Relaxed structures: YGe

The crystal structure of YGe was changed from Cmcm to wurtzite, zinc blende or NiAs type. The composition was held, and the atoms and the lattice relaxed within each structure's symmetry.

YGe (Cmcm), relaxed in r2SCAN (our DFT code):
{"group": "Cmcm", "cell": {"a": 4.285, "b": 10.731, "c": 3.954}, "sites": [["Ge", "4c", 0, 0.4153, 0.75], ["Y", "4c", 0, 0.1385, 0.75]]}

YGe (Cmcm), relaxed in vdW-DF3-opt1 (Quantum ESPRESSO):
{"group": "Cmcm", "cell": {"a": 4.24, "b": 10.622, "c": 3.92}, "sites": [["Ge", "4c", 0, 0.4143, 0.75], ["Y", "4c", 0, 0.1382, 0.75]]}

YGe (Cmcm), relaxed in optB88-vdW (SIESTA):
{"group": "Cmcm", "cell": {"a": 4.265, "b": 10.755, "c": 3.999}, "sites": [["Ge", "4c", 0, 0.4118, 0.75], ["Y", "4c", 0, 0.1375, 0.75]]}

YGe (P63/mmc), started as wurtzite, unstable to distortion according to a learned potential, relaxed in r2SCAN (our DFT code):
{"group": "P6_3/mmc", "cell": {"a": 5.043, "c": 5.749}, "sites": [["Ge", "2c", "1/3", "2/3", 0.25], ["Y", "2d", "1/3", "2/3", 0.75]]}

YGe (P63/mmc), started as wurtzite, unstable to distortion according to a learned potential, relaxed in PBEsol (our DFT code):
{"group": "P6_3/mmc", "cell": {"a": 4.989, "c": 5.686}, "sites": [["Ge", "2c", "1/3", "2/3", 0.25], ["Y", "2d", "1/3", "2/3", 0.75]]}

YGe (P63/mmc), started as wurtzite, unstable to distortion according to a learned potential, relaxed in vdW-DF3-opt1 (Quantum ESPRESSO):
{"group": "P6_3/mmc", "cell": {"a": 4.978, "c": 5.694}, "sites": [["Ge", "2c", "1/3", "2/3", 0.25], ["Y", "2d", "1/3", "2/3", 0.75]]}

YGe (P63/mmc), started as wurtzite, unstable to distortion according to a learned potential, relaxed in optB88-vdW (SIESTA):
{"group": "P6_3/mmc", "cell": {"a": 5.028, "c": 5.767}, "sites": [["Ge", "2c", "1/3", "2/3", 0.25], ["Y", "2d", "1/3", "2/3", 0.75]]}

YGe (F-43m), unstable to distortion according to a learned potential, relaxed in r2SCAN (our DFT code):
{"group": "F-43m", "cell": {"a": 6.515}, "sites": [["Ge", "4d", 0.25, 0.25, 0.75], ["Y", "4a", 0, 0, 0]]}

YGe (F-43m), unstable to distortion according to a learned potential, relaxed in PBEsol (our DFT code):
{"group": "F-43m", "cell": {"a": 6.435}, "sites": [["Ge", "4d", 0.25, 0.25, 0.75], ["Y", "4a", 0, 0, 0]]}

YGe (F-43m), unstable to distortion according to a learned potential, relaxed in vdW-DF3-opt1 (Quantum ESPRESSO):
{"group": "F-43m", "cell": {"a": 6.43}, "sites": [["Ge", "4d", 0.25, 0.25, 0.75], ["Y", "4a", 0, 0, 0]]}

YGe (F-43m), unstable to distortion according to a learned potential, relaxed in optB88-vdW (SIESTA):
{"group": "F-43m", "cell": {"a": 6.504}, "sites": [["Ge", "4d", 0.25, 0.25, 0.75], ["Y", "4a", 0, 0, 0]]}

YGe (P63/mmc), started as NiAs type, unstable to distortion according to a learned potential, relaxed in r2SCAN (our DFT code):
{"group": "P6_3/mmc", "cell": {"a": 3.922, "c": 7.791}, "sites": [["Ge", "2c", "1/3", "2/3", 0.25], ["Y", "2a", 0, 0, 0]]}

YGe (P63/mmc), started as NiAs type, unstable to distortion according to a learned potential, relaxed in PBEsol (our DFT code):
{"group": "P6_3/mmc", "cell": {"a": 3.827, "c": 7.836}, "sites": [["Ge", "2c", "1/3", "2/3", 0.25], ["Y", "2a", 0, 0, 0]]}

YGe (P63/mmc), started as NiAs type, unstable to distortion according to a learned potential, relaxed in LDA (GPAW):
{"group": "P6_3/mmc", "cell": {"a": 3.796, "c": 7.731}, "sites": [["Ge", "2c", "1/3", "2/3", 0.25], ["Y", "2a", 0, 0, 0]]}

YGe (P63/mmc), started as NiAs type, unstable to distortion according to a learned potential, relaxed in vdW-DF3-opt1 (Quantum ESPRESSO):
{"group": "P6_3/mmc", "cell": {"a": 3.851, "c": 7.773}, "sites": [["Ge", "2c", "1/3", "2/3", 0.25], ["Y", "2a", 0, 0, 0]]}

YGe (P63/mmc), started as NiAs type, unstable to distortion according to a learned potential, relaxed in optB88-vdW (SIESTA):
{"group": "P6_3/mmc", "cell": {"a": 3.929, "c": 7.778}, "sites": [["Ge", "2c", "1/3", "2/3", 0.25], ["Y", "2a", 0, 0, 0]]}
